Relaxed structures: U2Ni2Sn

Films of U2Ni2Sn with (100) faces were cut to different thicknesses. Each has the bulk's composition, and bare surfaces. Indices refer to the conventional cell of the ordered crystal (P4/mbm). The in-plane lattice was held at the bulk's, and all atoms relaxed.

U2Ni2Sn (P4/mbm), spin-polarized, relaxed in PBEsol:
{"group": "P4/mbm", "cell": {"a": 6.665, "c": 4.031}, "sites": [["Ni", "4g", 0.1391, 0.6391, 0], ["Sn", "2a", 0, 0, 0], ["U", "4h", 0.1403, 0.3597, 0.5]]}

U2Ni2Sn (P4/mbm), spin-polarized, relaxed in r2SCAN:
{"group": "P4/mbm", "cell": {"a": 6.7, "c": 4.125}, "sites": [["Ni", "4g", 0.14, 0.64, 0], ["Sn", "2a", 0, 0, 0], ["U", "4h", 0.1382, 0.3618, 0.5]]}

The (100) surface of U2Ni2Sn (P4/mbm), 6.7 Å film, spin-polarized, relaxed in PBEsol:
10
Lattice="6.6649 0 0 0 4.0309 0 0 0 18.2017" pbc="T T F"
U 2.459 2.015 6.744
Ni 4.156 0 6.814
Sn 0.019 0 7.181
Ni 2.35 0 8.516
U 4.346 2.015 8.476
Ni 5.683 0 9.685
U 1.013 2.015 9.726
Sn 3.351 0 11.021
Ni 0.823 0 11.388
U 5.792 2.015 11.457

The (100) surface of U2Ni2Sn (P4/mbm), 10.0 Å film, spin-polarized, relaxed in PBEsol:
15
Lattice="6.6649 0 0 0 4.0309 0 0 0 21.5335" pbc="T T F"
U 2.427 2.015 6.747
Ni 4.122 0 6.756
Sn 6.629 0 7.215
Ni 2.284 0 8.438
U 4.34 2.015 8.439
Ni 5.755 0 9.789
U 0.901 2.015 9.792
Sn 3.332 0 10.767
Ni 0.91 0 11.744
U 5.764 2.015 11.741
Ni 4.381 0 13.096
U 2.325 2.015 13.094
Sn 0.036 0 14.318
Ni 2.543 0 14.777
U 4.238 2.015 14.786

The (100) surface of U2Ni2Sn (P4/mbm), 13.3 Å film, spin-polarized, relaxed in PBEsol:
20
Lattice="6.6649 0 0 0 4.0309 0 0 0 24.8653" pbc="T T F"
Ni 4.137 0 6.76
U 2.438 2.015 6.759
Sn 6.648 0 7.208
U 4.358 2.015 8.435
Ni 2.303 0 8.456
Ni 5.771 0 9.767
U 0.931 2.015 9.791
Sn 3.372 0 10.789
Ni 0.938 0 11.665
U 5.761 2.015 11.708
Ni 4.271 0 13.2
U 2.429 2.015 13.157
Sn 0.04 0 14.077
Ni 2.439 0 15.098
U 4.263 2.015 15.074
Ni 5.636 0 16.41
U 1.025 2.015 16.43
Sn 3.315 0 17.657
Ni 0.804 0 18.106
U 5.77 2.015 18.107
